Relaxed structures: ZrTiO4

Biaxial strain was applied to ZrTiO4 in the (100) plane. Positive strain is tensile. Indices refer to the conventional cell of the ordered crystal (P21/m). The atoms and the rest of the lattice relaxed, so that the only stress is the imposed one.

ZrTiO4 (P21/m), unstable to distortion according to a learned potential, relaxed in PBE (Quantum ESPRESSO):
{"group": "P2_1/m", "cell": {"a": 5.369, "b": 3.46, "c": 7.413, "beta": 103.04}, "sites": [["O", "2e", 0.0617, 0.75, 0.8738], ["O", "2e", 0.0954, 0.75, 0.3974], ["O", "2e", 0.3827, 0.25, 0.6422], ["O", "2e", 0.4374, 0.25, 0.138], ["Ti", "2e", 0.2234, 0.75, 0.6656], ["Zr", "2e", 0.2467, 0.75, 0.1689]]}

ZrTiO4 (P21/m), -1.5% biaxial strain in the (100) plane, relaxed in PBE (Quantum ESPRESSO):
{"group": "P2_1/m", "cell": {"a": 5.388, "b": 3.408, "c": 7.303, "beta": 101.81}, "sites": [["O", "2e", 0.0598, 0.75, 0.8739], ["O", "2e", 0.091, 0.75, 0.3955], ["O", "2e", 0.3854, 0.25, 0.6374], ["O", "2e", 0.4419, 0.25, 0.1349], ["Ti", "2e", 0.2231, 0.75, 0.663], ["Zr", "2e", 0.2488, 0.75, 0.1658]]}

ZrTiO4 (P21/m), -0.75% biaxial strain in the (100) plane, relaxed in PBE (Quantum ESPRESSO):
{"group": "P2_1/m", "cell": {"a": 5.378, "b": 3.434, "c": 7.358, "beta": 102.45}, "sites": [["O", "2e", 0.0607, 0.75, 0.8739], ["O", "2e", 0.093, 0.75, 0.3964], ["O", "2e", 0.3841, 0.25, 0.6397], ["O", "2e", 0.4396, 0.25, 0.1364], ["Ti", "2e", 0.2232, 0.75, 0.6643], ["Zr", "2e", 0.2478, 0.75, 0.1674]]}

ZrTiO4 (P21/m), +0.75% biaxial strain in the (100) plane, relaxed in PBE (Quantum ESPRESSO):
{"group": "P2_1/m", "cell": {"a": 5.362, "b": 3.486, "c": 7.469, "beta": 103.61}, "sites": [["O", "2e", 0.0628, 0.75, 0.8738], ["O", "2e", 0.0982, 0.75, 0.3985], ["O", "2e", 0.3811, 0.25, 0.6447], ["O", "2e", 0.4351, 0.25, 0.1398], ["Ti", "2e", 0.2237, 0.75, 0.6668], ["Zr", "2e", 0.2456, 0.75, 0.1703]]}

ZrTiO4 (P21/m), +1.5% biaxial strain in the (100) plane, relaxed in PBE (Quantum ESPRESSO):
{"group": "P2_1/m", "cell": {"a": 5.356, "b": 3.512, "c": 7.525, "beta": 104.18}, "sites": [["O", "2e", 0.0641, 0.75, 0.8738], ["O", "2e", 0.1014, 0.75, 0.3998], ["O", "2e", 0.3793, 0.25, 0.6475], ["O", "2e", 0.4326, 0.25, 0.1418], ["Ti", "2e", 0.224, 0.75, 0.668], ["Zr", "2e", 0.2443, 0.75, 0.1718]]}

ZrTiO4 (P21/m), +1.5% biaxial strain in the (100) plane, other dimensions held, relaxed in PBE (Quantum ESPRESSO):
{"group": "P2_1/m", "cell": {"a": 5.374, "b": 3.512, "c": 7.525, "beta": 103.23}, "sites": [["O", "2e", 0.0646, 0.75, 0.8735], ["O", "2e", 0.1042, 0.75, 0.4005], ["O", "2e", 0.379, 0.25, 0.6494], ["O", "2e", 0.4325, 0.25, 0.1423], ["Ti", "2e", 0.2251, 0.75, 0.6675], ["Zr", "2e", 0.2451, 0.75, 0.1709]]}
